Relaxed structures: Ba2NiAgN

In Ba2NiAgN, every Ni atom was replaced by Cu, Zn or Pt. Each began in the structure of Ba2NiAgN, and the atoms and the lattice relaxed within its symmetry.

Ba2NiAgN (P4/mmm), relaxed in PBEsol (our DFT code):
{"group": "P4/mmm", "cell": {"a": 5.705, "c": 3.541}, "sites": [["Ag", "1c", 0.5, 0.5, 0], ["Ba", "2e", 0, 0.5, 0.5], ["N", "1b", 0, 0, 0.5], ["Ni", "1a", 0, 0, 0]]}

Ba2NiAgN (P4/mmm), relaxed in optB88-vdW (VASP):
{"group": "P4/mmm", "cell": {"a": 5.762, "c": 3.613}, "sites": [["Ag", "1c", 0.5, 0.5, 0], ["Ba", "2e", 0, 0.5, 0.5], ["N", "1b", 0, 0, 0.5], ["Ni", "1a", 0, 0, 0]]}

Ba2NiAgN (P4/mmm), relaxed in SOGGA (VASP):
{"group": "P4/mmm", "cell": {"a": 5.671, "c": 3.533}, "sites": [["Ag", "1c", 0.5, 0.5, 0], ["Ba", "2e", 0, 0.5, 0.5], ["N", "1b", 0, 0, 0.5], ["Ni", "1a", 0, 0, 0]]}

Ba2NiAgN (P4/mmm), relaxed in HSE06 (our DFT code):
{"group": "P4/mmm", "cell": {"a": 5.792, "c": 3.583}, "sites": [["Ag", "1c", 0.5, 0.5, 0], ["Ba", "2e", 0, 0.5, 0.5], ["N", "1b", 0, 0, 0.5], ["Ni", "1a", 0, 0, 0]]}

Ba2NiAgN (P4/mmm), relaxed in WC (SIESTA):
{"group": "P4/mmm", "cell": {"a": 5.694, "c": 3.561}, "sites": [["Ag", "1c", 0.5, 0.5, 0], ["Ba", "2e", 0, 0.5, 0.5], ["N", "1b", 0, 0, 0.5], ["Ni", "1a", 0, 0, 0]]}

Ba2CuAgN (P4/mmm), relaxed in PBEsol (our DFT code) (doubtful: two programs disagree under PBEsol):
{"group": "P4/mmm", "cell": {"a": 5.682, "c": 3.686}, "sites": [["Ag", "1c", 0.5, 0.5, 0], ["Ba", "2e", 0, 0.5, 0.5], ["Cu", "1a", 0, 0, 0], ["N", "1b", 0, 0, 0.5]]}

Ba2CuAgN (P4/mmm), relaxed in optB88-vdW (VASP):
{"group": "P4/mmm", "cell": {"a": 5.737, "c": 3.775}, "sites": [["Ag", "1c", 0.5, 0.5, 0], ["Ba", "2e", 0, 0.5, 0.5], ["Cu", "1a", 0, 0, 0], ["N", "1b", 0, 0, 0.5]]}

Ba2CuAgN (P4/mmm), relaxed in SOGGA (VASP):
{"group": "P4/mmm", "cell": {"a": 5.651, "c": 3.68}, "sites": [["Ag", "1c", 0.5, 0.5, 0], ["Ba", "2e", 0, 0.5, 0.5], ["Cu", "1a", 0, 0, 0], ["N", "1b", 0, 0, 0.5]]}

Ba2CuAgN (P4/mmm), relaxed in HSE06 (our DFT code):
{"group": "P4/mmm", "cell": {"a": 5.755, "c": 3.786}, "sites": [["Ag", "1c", 0.5, 0.5, 0], ["Ba", "2e", 0, 0.5, 0.5], ["Cu", "1a", 0, 0, 0], ["N", "1b", 0, 0, 0.5]]}

Ba2CuAgN (P4/mmm), relaxed in WC (SIESTA):
{"group": "P4/mmm", "cell": {"a": 5.68, "c": 3.72}, "sites": [["Ag", "1c", 0.5, 0.5, 0], ["Ba", "2e", 0, 0.5, 0.5], ["Cu", "1a", 0, 0, 0], ["N", "1b", 0, 0, 0.5]]}

Ba2ZnAgN (P4/mmm), relaxed in PBEsol (our DFT code):
{"group": "P4/mmm", "cell": {"a": 5.699, "c": 3.827}, "sites": [["Ag", "1c", 0.5, 0.5, 0], ["Ba", "2e", 0, 0.5, 0.5], ["N", "1b", 0, 0, 0.5], ["Zn", "1a", 0, 0, 0]]}

Ba2ZnAgN (P4/mmm), relaxed in optB88-vdW (VASP):
{"group": "P4/mmm", "cell": {"a": 5.732, "c": 3.967}, "sites": [["Ag", "1c", 0.5, 0.5, 0], ["Ba", "2e", 0, 0.5, 0.5], ["N", "1b", 0, 0, 0.5], ["Zn", "1a", 0, 0, 0]]}

Ba2ZnAgN (P4/mmm), relaxed in SOGGA (VASP):
{"group": "P4/mmm", "cell": {"a": 5.669, "c": 3.824}, "sites": [["Ag", "1c", 0.5, 0.5, 0], ["Ba", "2e", 0, 0.5, 0.5], ["N", "1b", 0, 0, 0.5], ["Zn", "1a", 0, 0, 0]]}

Ba2ZnAgN (P4/mmm), relaxed in HSE06 (our DFT code):
{"group": "P4/mmm", "cell": {"a": 5.804, "c": 3.897}, "sites": [["Ag", "1c", 0.5, 0.5, 0], ["Ba", "2e", 0, 0.5, 0.5], ["N", "1b", 0, 0, 0.5], ["Zn", "1a", 0, 0, 0]]}

Ba2ZnAgN (P4/mmm), relaxed in WC (SIESTA):
{"group": "P4/mmm", "cell": {"a": 5.658, "c": 3.903}, "sites": [["Ag", "1c", 0.5, 0.5, 0], ["Ba", "2e", 0, 0.5, 0.5], ["N", "1b", 0, 0, 0.5], ["Zn", "1a", 0, 0, 0]]}

Ba2PtAgN (P4/mmm), relaxed in PBEsol (our DFT code):
{"group": "P4/mmm", "cell": {"a": 5.718, "c": 3.8}, "sites": [["Ag", "1c", 0.5, 0.5, 0], ["Ba", "2e", 0, 0.5, 0.5], ["N", "1b", 0, 0, 0.5], ["Pt", "1a", 0, 0, 0]]}

Ba2PtAgN (P4/mmm), relaxed in optB88-vdW (VASP):
{"group": "P4/mmm", "cell": {"a": 5.768, "c": 3.871}, "sites": [["Ag", "1c", 0.5, 0.5, 0], ["Ba", "2e", 0, 0.5, 0.5], ["N", "1b", 0, 0, 0.5], ["Pt", "1a", 0, 0, 0]]}

Ba2PtAgN (P4/mmm), relaxed in SOGGA (VASP):
{"group": "P4/mmm", "cell": {"a": 5.685, "c": 3.789}, "sites": [["Ag", "1c", 0.5, 0.5, 0], ["Ba", "2e", 0, 0.5, 0.5], ["N", "1b", 0, 0, 0.5], ["Pt", "1a", 0, 0, 0]]}

Ba2PtAgN (P4/mmm), relaxed in HSE06 (our DFT code):
{"group": "P4/mmm", "cell": {"a": 5.816, "c": 3.828}, "sites": [["Ag", "1c", 0.5, 0.5, 0], ["Ba", "2e", 0, 0.5, 0.5], ["N", "1b", 0, 0, 0.5], ["Pt", "1a", 0, 0, 0]]}

Ba2PtAgN (P4/mmm), relaxed in WC (SIESTA):
{"group": "P4/mmm", "cell": {"a": 5.707, "c": 3.831}, "sites": [["Ag", "1c", 0.5, 0.5, 0], ["Ba", "2e", 0, 0.5, 0.5], ["N", "1b", 0, 0, 0.5], ["Pt", "1a", 0, 0, 0]]}
